Crystal record: Ba2CaB2S6 (C2/m)

The starting structure is a calculated one from the Open Quantum Materials Database.

Structure relaxed by HSE06 in the program VASP. Also run on that structure: MS2 (VASP). Relaxed separately: r2SCAN (VASP) and the machine-learned potential SevenNet-l3i5.

Computing times, on virtual CPUs of a shared Intel Xeon server
Method | k-points | One run
HSE06 (VASP) | 3×3×2 | 9.6 min on 6 CPUs
r2SCAN (VASP) | 5×5×4 | 4 min on 4 CPUs
MS2 (VASP) | 5×5×4 | 8.5 min on 2 CPUs
MS-PBEl (VASP) | 5×5×4 | 9.6 min on 2 CPUs
SevenNet-l3i5 | n/a | under 1 s on 1 CPU
One run is the wall time to compute the 11-atom cell from scratch, at fixed geometry with those k-points, plus any analysis of its bands, orbitals and charges, which differs between methods. Semilocal runs correct the energies, forces and stresses of HSE06 (VASP) for a coarse k-mesh, and a single run's time leaves them out.

The formation energy's elemental references include the S8 molecule. The HSE06 k-mesh is coarse, which can put its gap about 0.05 eV off.

The crystal is monoclinic (C2/m). Its primitive cell in extended XYZ format, in Å:
11
Lattice="5.758 -3.2749 0.0093 5.758 3.2749 0.0093 -3.907 0 7.0585" pbc="T T T"
B 4.25 0 1.763
B 3.359 0 5.314
S 2.583 0 1.075
S 5.026 0 6.002
S 5.112 -1.559 2.116
S 2.497 1.559 4.961
S 2.497 -1.559 4.961
S 5.112 1.559 2.116
Ca 0 0 0
Ba -0.37 0 4.984
Ba 7.98 0 2.093

Ca has 6 S at 2.79 to 2.80 Å; B has 3 S at 1.80 to 1.82 Å.

Property | Method and value
Band gap (eV) | HSE06 gives 3.17, r2SCAN gives 2.55, MS2 gives 2.54
Formation energy (eV/atom) | HSE06 gives −1.516, r2SCAN gives −1.630, SevenNet-l3i5 gives −1.423
Volume per atom (Å³) | HSE06 gives 24.22, r2SCAN gives 24.16, SevenNet-l3i5 gives 24.76
Bulk modulus (GPa) | SevenNet-l3i5 gives 34
Harmonic-mean electron mass (m_e) | r2SCAN gives 0.824, MS2 gives 0.811
Shear modulus (GPa) | SevenNet-l3i5 gives 14
Debye temperature from elasticity (K) | SevenNet-l3i5 gives 239

In HSE06 the gap is nearly direct; the conduction edge is mainly B p, Ba d and S p.

At 0 K, PBEsol in the program GPAW finds no imaginary vibration at the zone centre.